Relaxed structures: MoSeTe

One point defect at a time was put into a sheet of MoSeTe: Mo-on-Se antisite; Te vacancy. The perfect cell has 36 atoms. Its lattice was held, and the atoms relaxed.

A neutral Mo-on-Se antisite in a sheet of MoSeTe, 36-atom cell, spin-polarized, relaxed in PBEsol (VASP):
36
Lattice="10.1396 -5.8541 0 0 11.7082 0 0 0 16.4901" pbc="T T F"
Te 1.69 0.976 6.44
Te 3.401 -1.963 6.481
Te 6.768 -1.956 6.538
Te 5.09 0.964 6.481
Te 8.45 0.976 6.528
Te 0 3.927 6.481
Te 3.38 3.927 6.481
Te 6.752 3.898 6.538
Te 10.119 3.891 6.481
Te 1.69 6.839 6.538
Te 5.07 6.83 6.528
Te 8.429 6.818 6.481
Mo 1.69 -0.968 8.345
Mo 0.007 1.947 8.345
Mo 3.373 1.947 8.345
Mo 5.058 -0.969 8.378
Mo 8.461 -0.973 8.39
Mo 6.756 1.94 8.39
Mo 10.132 1.96 8.39
Mo 1.69 4.865 8.378
Mo 5.058 4.881 8.39
Mo 8.461 4.885 8.378
Mo 3.388 7.814 8.39
Mo 6.763 7.794 8.39
Mo 1.69 0.976 9.916
Se 8.499 -4.884 9.999
Se 3.36 -1.906 9.999
Se 6.755 -1.949 9.987
Se 5.021 0.97 9.999
Se 8.45 0.976 10.008
Se 0.029 3.863 9.999
Se 3.351 3.863 9.999
Se 6.765 3.906 9.987
Se 1.69 6.824 9.987
Se 5.07 6.83 10.008
Se 0.02 9.802 9.999

A neutral Te vacancy in a sheet of MoSeTe, 36-atom cell, relaxed in PBEsol (VASP):
35
Lattice="10.1396 -5.8541 0 0 11.7082 0 0 0 16.4901" pbc="T T F"
Te 8.561 -4.873 6.52
Te 3.32 -1.858 6.52
Te 6.734 -1.937 6.506
Te 4.959 0.981 6.52
Te 8.45 0.976 6.482
Te 0.051 3.804 6.52
Te 3.329 3.804 6.52
Te 6.785 3.918 6.506
Te 1.69 6.8 6.506
Te 5.07 6.83 6.482
Te 0.06 9.85 6.52
Mo 6.774 -3.911 8.344
Mo 8.464 -0.984 8.344
Mo 6.746 1.943 8.344
Mo 5.056 4.87 8.344
Mo 0 7.822 8.344
Mo 3.38 7.822 8.344
Mo 5.029 -0.952 8.381
Mo 1.69 -0.839 8.428
Mo 0.119 1.883 8.428
Mo 3.261 1.883 8.428
Mo 1.69 4.832 8.381
Mo 8.49 4.902 8.381
Se 6.759 -1.951 9.948
Se 8.45 0.976 9.949
Se 6.76 3.903 9.948
Se 1.69 6.829 9.948
Se 5.07 6.83 9.949
Se 8.477 -4.848 9.985
Se 10.127 -1.99 9.985
Se 5.043 1.006 9.985
Se 3.393 3.864 9.985
Se 0.04 9.765 9.985
Se 3.34 9.765 9.985
Se 1.69 0.976 10.141
